Relaxed structures: NiSi2

The outermost plane of Si on both faces of a (111) film of NiSi2 was replaced by Ti, V or Cu. The film has 12 atoms in its cell. They relaxed, at the in-plane lattice that an earlier step gave it.

A (111) film of NiSi2, about 12 Å thick, relaxed in PBEsol:
12
Lattice="3.8099 0 0 -1.9049 3.2995 0 0 0 23.888" pbc="T T F"
Si 0 0 6.615
Ni 0 2.2 7.312
Si 1.905 1.1 8.028
Si 0 2.2 9.604
Ni 1.905 1.1 10.384
Si 0 0 11.173
Si 1.905 1.1 12.715
Ni 0 0 13.504
Si 0 2.2 14.284
Si 0 0 15.86
Ni 0 2.2 16.576
Si 1.905 1.1 17.273

A (111) film of NiSi2, about 12 Å thick, with Ti for the outermost Si, spin-polarized, relaxed in PBEsol:
12
Lattice="3.8099 0 0 -1.9049 3.2995 0 0 0 23.6591" pbc="T T F"
Ti 0 0 6.257
Ni 0 2.2 7.185
Si 1.905 1.1 7.88
Si 0 2.2 9.47
Ni 1.905 1.1 10.276
Si 0 0 11.062
Si 1.905 1.1 12.597
Ni 0 0 13.383
Si 0 2.2 14.189
Si 0 0 15.779
Ni 0 2.2 16.474
Ti 1.905 1.1 17.402

A (111) film of NiSi2, about 12 Å thick, with V for the outermost Si, spin-polarized, relaxed in PBEsol:
12
Lattice="3.8099 0 0 -1.9049 3.2995 0 0 0 23.6591" pbc="T T F"
V 0 0 6.409
Ni 0 2.2 7.257
Si 1.905 1.1 7.88
Si 0 2.2 9.515
Ni 1.905 1.1 10.299
Si 0 0 11.043
Si 1.905 1.1 12.616
Ni 0 0 13.36
Si 0 2.2 14.144
Si 0 0 15.779
Ni 0 2.2 16.402
V 1.905 1.1 17.251

A (111) film of NiSi2, about 12 Å thick, with Cu for the outermost Si, relaxed in PBEsol:
12
Lattice="3.8099 0 0 -1.9049 3.2995 0 0 0 23.6591" pbc="T T F"
Cu 0 0 6.704
Ni 0 2.2 7.396
Si 1.905 1.1 7.812
Si 0 2.2 9.567
Ni 1.905 1.1 10.309
Si 0 0 11.03
Si 1.905 1.1 12.63
Ni 0 0 13.351
Si 0 2.2 14.092
Si 0 0 15.847
Ni 0 2.2 16.263
Cu 1.905 1.1 16.955
